Ag2SnHfO4 (Cm)

Ag2SnHfO4 was modelled from Cu2SnGeO4 (Cm; itself made from SnO by substitution) by replacing Ge by Hf, then replacing Cu by Ag.

We optimised the atoms and lattice with plane-wave rev-vdW-DF2 in VASP, keeping the symmetry.

Computing times, on virtual CPUs of a shared server
Method | k-points | One run
rev-vdW-DF2 (VASP) | 9×9×5 | 3.2 min on 2 CPUs
revTPSS (VASP) | 9×9×5 | 5.8 min on 6 CPUs
One run is the wall time to compute the 8-atom cell from scratch, at fixed geometry with those k-points, plus any analysis of its bands, orbitals and charges, which differs between methods.

An atom moved by 1.3 Å as the cell relaxed, so its bonds may not be those that it was built with. The cell's proportions changed by 27% as it relaxed. A machine-learned potential finds that this structure, once disturbed, distorts and gains at least 76 meV per atom.

Property | rev-vdW-DF2
Formation energy (eV/atom) | −1.702
Volume per atom (Å³) | 13.28

It has no band gap in rev-vdW-DF2.

The crystal is monoclinic (Cm). Its primitive cell in POSCAR format:
Ag2SnHfO4
1.0
2.6281 -2.6269 0.0023
2.6281 2.6269 0.0023
-0.0113 0 7.697
O Ag Hf Sn
4 2 1 1
Direct
0.0097 0.5114 0.2667
0.9986 0.5015 0.5908
0.5015 0.9986 0.5908
0.5114 0.0097 0.2667
0.4857 0.4857 0.7863
0.9851 0.9851 0.894
0.9996 0.9996 0.4659
0.5084 0.5084 0.1388